Relaxed structures: InSb

In InSb, every Sb atom was replaced by P or As. Each began in the structure of InSb, and the atoms and the lattice relaxed within its symmetry.

InSb (P4/mmm), unstable to distortion according to a learned potential, relaxed in r2SCAN (VASP):
{"group": "P4/mmm", "cell": {"a": 3.075, "c": 6.098}, "sites": [["In", "1a", 0, 0, 0], ["Sb", "1b", 0, 0, 0.5]]}

InSb (P4/mmm), unstable to distortion according to a learned potential, relaxed in PBEsol (ABINIT):
{"group": "P4/mmm", "cell": {"a": 3.046, "c": 6.045}, "sites": [["In", "1a", 0, 0, 0], ["Sb", "1b", 0, 0, 0.5]]}

InSb (P4/mmm), unstable to distortion according to a learned potential, relaxed in PBEsol+D3(BJ) (GPAW):
{"group": "P4/mmm", "cell": {"a": 2.99, "c": 5.933}, "sites": [["In", "1a", 0, 0, 0], ["Sb", "1b", 0, 0, 0.5]]}

InSb (P4/mmm), unstable to distortion according to a learned potential, relaxed in SCAN (VASP):
{"group": "P4/mmm", "cell": {"a": 3.06, "c": 6.056}, "sites": [["In", "1a", 0, 0, 0], ["Sb", "1b", 0, 0, 0.5]]}

InSb (P4/mmm), unstable to distortion according to a learned potential, relaxed in vdW-DF-C09 (SIESTA):
{"group": "P4/mmm", "cell": {"a": 3.076, "c": 6.105}, "sites": [["In", "1a", 0, 0, 0], ["Sb", "1b", 0, 0, 0.5]]}

InP (P4/mmm), unstable to distortion according to a learned potential, relaxed in r2SCAN (VASP):
{"group": "P4/mmm", "cell": {"a": 2.802, "c": 5.506}, "sites": [["In", "1a", 0, 0, 0], ["P", "1b", 0, 0, 0.5]]}

InP (P4/mmm), unstable to distortion according to a learned potential, relaxed in PBEsol (ABINIT):
{"group": "P4/mmm", "cell": {"a": 2.774, "c": 5.456}, "sites": [["In", "1a", 0, 0, 0], ["P", "1b", 0, 0, 0.5]]}

InP (P4/mmm), unstable to distortion according to a learned potential, relaxed in PBEsol+D3(BJ) (GPAW):
{"group": "P4/mmm", "cell": {"a": 2.732, "c": 5.38}, "sites": [["In", "1a", 0, 0, 0], ["P", "1b", 0, 0, 0.5]]}

InP (P4/mmm), unstable to distortion according to a learned potential, relaxed in SCAN (VASP):
{"group": "P4/mmm", "cell": {"a": 2.794, "c": 5.517}, "sites": [["In", "1a", 0, 0, 0], ["P", "1b", 0, 0, 0.5]]}

InP (P4/mmm), unstable to distortion according to a learned potential, relaxed in vdW-DF-C09 (SIESTA):
{"group": "P4/mmm", "cell": {"a": 2.804, "c": 5.526}, "sites": [["In", "1a", 0, 0, 0], ["P", "1b", 0, 0, 0.5]]}

InAs (P4/mmm), unstable to distortion according to a learned potential, relaxed in r2SCAN (VASP):
{"group": "P4/mmm", "cell": {"a": 2.878, "c": 5.701}, "sites": [["As", "1b", 0, 0, 0.5], ["In", "1a", 0, 0, 0]]}

InAs (P4/mmm), unstable to distortion according to a learned potential, relaxed in PBEsol (ABINIT):
{"group": "P4/mmm", "cell": {"a": 2.854, "c": 5.657}, "sites": [["As", "1b", 0, 0, 0.5], ["In", "1a", 0, 0, 0]]}

InAs (P4/mmm), unstable to distortion according to a learned potential, relaxed in PBEsol+D3(BJ) (GPAW):
{"group": "P4/mmm", "cell": {"a": 2.811, "c": 5.571}, "sites": [["As", "1b", 0, 0, 0.5], ["In", "1a", 0, 0, 0]]}

InAs (P4/mmm), unstable to distortion according to a learned potential, relaxed in SCAN (VASP):
{"group": "P4/mmm", "cell": {"a": 2.857, "c": 5.677}, "sites": [["As", "1b", 0, 0, 0.5], ["In", "1a", 0, 0, 0]]}

InAs (P4/mmm), unstable to distortion according to a learned potential, relaxed in vdW-DF-C09 (SIESTA):
{"group": "P4/mmm", "cell": {"a": 2.894, "c": 5.732}, "sites": [["As", "1b", 0, 0, 0.5], ["In", "1a", 0, 0, 0]]}

InAs (P4/mmm), held on the lattice of InSb, relaxed in r2SCAN (VASP):
{"group": "P4/mmm", "cell": {"a": 3.075, "c": 6.096}, "sites": [["As", "1b", 0, 0, 0.5], ["In", "1a", 0, 0, 0]]}

InAs (P4/mmm), held on the lattice of InSb, relaxed in PBEsol (ABINIT):
{"group": "P4/mmm", "cell": {"a": 3.046, "c": 6.045}, "sites": [["As", "1b", 0, 0, 0.5], ["In", "1a", 0, 0, 0]]}

InAs (P4/mmm), held on the lattice of InSb, relaxed in PBEsol+D3(BJ) (GPAW):
{"group": "P4/mmm", "cell": {"a": 2.99, "c": 5.933}, "sites": [["As", "1b", 0, 0, 0.5], ["In", "1a", 0, 0, 0]]}

InAs (P4/mmm), held on the lattice of InSb, relaxed in SCAN (VASP):
{"group": "P4/mmm", "cell": {"a": 3.06, "c": 6.055}, "sites": [["As", "1b", 0, 0, 0.5], ["In", "1a", 0, 0, 0]]}

InAs (P4/mmm), held on the lattice of InSb, relaxed in vdW-DF-C09 (SIESTA):
{"group": "P4/mmm", "cell": {"a": 3.076, "c": 6.104}, "sites": [["As", "1b", 0, 0, 0.5], ["In", "1a", 0, 0, 0]]}
